Relaxed structures: CoGa4Al

One point defect at a time was put into CoGa4Al: Co vacancy; Al-on-Co antisite; Ga vacancy. The perfect cell has 24 atoms. Its lattice was held, and the atoms relaxed.

CoGa4Al (I4/mcm), relaxed in r2SCAN:
{"group": "I4/mcm", "cell": {"a": 6.274, "c": 9.346}, "sites": [["Al", "4c", 0, 0, 0], ["Co", "4a", 0, 0, 0.25], ["Ga", "16l", 0.1554, 0.3446, 0.3561]]}

CoGa4Al (I4/mcm), relaxed in PBEsol:
{"group": "I4/mcm", "cell": {"a": 6.21, "c": 9.45}, "sites": [["Al", "4c", 0, 0, 0], ["Co", "4a", 0, 0, 0.25], ["Ga", "16l", 0.1548, 0.3452, 0.3567]]}

CoGa4Al (I4/mcm), relaxed in r2SCAN+rVV10:
{"group": "I4/mcm", "cell": {"a": 6.242, "c": 9.34}, "sites": [["Al", "4c", 0, 0, 0], ["Co", "4a", 0, 0, 0.25], ["Ga", "16l", 0.1552, 0.3448, 0.3563]]}

A neutral Co vacancy in CoGa4Al (I4/mcm), 24-atom cell, relaxed in r2SCAN:
{"group": "P422", "cell": {"a": 6.274, "c": 9.346}, "sites": [["Al", "2g", 0, 0, 0.2392], ["Al", "2h", 0.5, 0.5, 0.253], ["Co", "1b", 0, 0, 0.5], ["Co", "1c", 0.5, 0.5, 0], ["Co", "1d", 0.5, 0.5, 0.5], ["Ga", "8p", 0.1517, 0.3454, 0.3947], ["Ga", "8p", 0.1579, 0.3469, 0.1077]]}

A neutral Co vacancy in CoGa4Al (I4/mcm), 24-atom cell, relaxed in PBEsol:
{"group": "P422", "cell": {"a": 6.21, "c": 9.45}, "sites": [["Al", "2g", 0, 0, 0.241], ["Al", "2h", 0.5, 0.5, 0.2529], ["Co", "1b", 0, 0, 0.5], ["Co", "1c", 0.5, 0.5, 0], ["Co", "1d", 0.5, 0.5, 0.5], ["Ga", "8p", 0.1522, 0.3455, 0.3942], ["Ga", "8p", 0.1572, 0.3471, 0.1084]]}

A neutral Co vacancy in CoGa4Al (I4/mcm), 24-atom cell, relaxed in r2SCAN+rVV10:
{"group": "P422", "cell": {"a": 6.242, "c": 9.34}, "sites": [["Al", "2g", 0, 0, 0.2393], ["Al", "2h", 0.5, 0.5, 0.2529], ["Co", "1b", 0, 0, 0.5], ["Co", "1c", 0.5, 0.5, 0], ["Co", "1d", 0.5, 0.5, 0.5], ["Ga", "8p", 0.1516, 0.3455, 0.3945], ["Ga", "8p", 0.1575, 0.3468, 0.1077]]}

A neutral Al-on-Co antisite in CoGa4Al (I4/mcm), 24-atom cell, relaxed in r2SCAN:
{"group": "P422", "cell": {"a": 6.274, "c": 9.346}, "sites": [["Al", "1a", 0, 0, 0], ["Al", "2g", 0, 0, 0.2615], ["Al", "2h", 0.5, 0.5, 0.2556], ["Co", "1b", 0, 0, 0.5], ["Co", "1c", 0.5, 0.5, 0], ["Co", "1d", 0.5, 0.5, 0.5], ["Ga", "8p", 0.1524, 0.3492, 0.3972], ["Ga", "8p", 0.161, 0.3628, 0.1132]]}

A neutral Al-on-Co antisite in CoGa4Al (I4/mcm), 24-atom cell, relaxed in PBEsol:
{"group": "P422", "cell": {"a": 6.21, "c": 9.45}, "sites": [["Al", "1a", 0, 0, 0], ["Al", "2g", 0, 0, 0.2614], ["Al", "2h", 0.5, 0.5, 0.2562], ["Co", "1b", 0, 0, 0.5], ["Co", "1c", 0.5, 0.5, 0], ["Co", "1d", 0.5, 0.5, 0.5], ["Ga", "8p", 0.1525, 0.349, 0.3969], ["Ga", "8p", 0.1611, 0.3627, 0.114]]}

A neutral Al-on-Co antisite in CoGa4Al (I4/mcm), 24-atom cell, relaxed in r2SCAN+rVV10:
{"group": "P422", "cell": {"a": 6.242, "c": 9.34}, "sites": [["Al", "1a", 0, 0, 0], ["Al", "2g", 0, 0, 0.2614], ["Al", "2h", 0.5, 0.5, 0.2557], ["Co", "1b", 0, 0, 0.5], ["Co", "1c", 0.5, 0.5, 0], ["Co", "1d", 0.5, 0.5, 0.5], ["Ga", "8p", 0.1524, 0.3492, 0.3971], ["Ga", "8p", 0.1609, 0.3628, 0.1135]]}

A neutral Ga vacancy in CoGa4Al (I4/mcm), 24-atom cell, relaxed in r2SCAN:
23
Lattice="-6.2742 0 0 0 -6.2742 0 0 0 9.3463" pbc="T T T"
Al -3.242 -3.09 0.061
Al -6.227 -0.105 0.061
Ga -1.045 -4.182 1.3
Ga -4.08 -5.319 1.424
Ga -2.182 -0.943 1.424
Co -0.074 -6.148 2.38
Co -3.011 -3.211 2.38
Ga -4.681 -1.544 2.378
Ga -5.28 -4.041 3.336
Ga -0.904 -2.142 3.336
Ga -2.04 -5.177 3.46
Al -6.118 -6.27 4.7
Al -3.133 -2.981 4.7
Ga -5.243 -4.092 6.039
Ga -0.955 -2.106 6.039
Ga -2.142 -5.279 6.069
Ga -4.015 -0.878 6.124
Co -6.258 -6.238 7.053
Co -3.101 -3.121 7.053
Ga -0.943 -4.08 8.038
Ga -5.343 -2.206 7.979
Ga -4.116 -5.267 8.067
Ga -2.13 -0.979 8.067

A neutral Ga vacancy in CoGa4Al (I4/mcm), 24-atom cell, relaxed in PBEsol:
23
Lattice="-6.2096 0 0 0 -6.2096 0 0 0 9.4496" pbc="T T T"
Al -3.228 -3.036 0.063
Al -6.141 -0.123 0.063
Ga -1.034 -4.139 1.3
Ga -4.039 -5.249 1.427
Ga -2.144 -0.934 1.427
Co -0.075 -6.084 2.406
Co -2.979 -3.179 2.406
Ga -4.632 -1.527 2.405
Ga -5.224 -4.014 3.386
Ga -0.909 -2.119 3.386
Ga -2.019 -5.124 3.512
Al -3.123 -2.932 4.749
Al -6.037 -0.018 4.749
Ga -2.1 -5.205 6.113
Ga -5.2 -4.051 6.106
Ga -0.946 -2.095 6.106
Ga -3.969 -0.864 6.192
Co -6.195 -6.172 7.131
Co -3.068 -3.09 7.131
Ga -0.952 -4.057 8.149
Ga -5.293 -2.188 8.069
Ga -4.063 -5.212 8.157
Ga -2.107 -0.958 8.157

A neutral Ga vacancy in CoGa4Al (I4/mcm), 24-atom cell, relaxed in r2SCAN+rVV10:
23
Lattice="-6.2425 0 0 0 -6.2425 0 0 0 9.34" pbc="T T T"
Al -3.23 -3.072 0.061
Al -6.193 -0.108 0.061
Ga -1.032 -4.153 1.3
Ga -4.06 -5.29 1.42
Ga -2.169 -0.938 1.42
Co -0.075 -6.116 2.378
Co -2.994 -3.196 2.378
Ga -4.656 -1.535 2.378
Ga -5.252 -4.022 3.337
Ga -0.901 -2.131 3.337
Ga -2.038 -5.159 3.457
Al -6.083 -6.241 4.695
Al -3.119 -2.961 4.695
Ga -5.22 -4.069 6.036
Ga -0.948 -2.099 6.036
Ga -2.127 -5.248 6.058
Ga -3.995 -0.874 6.118
Co -6.226 -6.207 7.048
Co -3.085 -3.105 7.048
Ga -0.942 -4.064 8.039
Ga -5.317 -2.195 7.978
Ga -4.092 -5.243 8.06
Ga -2.122 -0.971 8.06
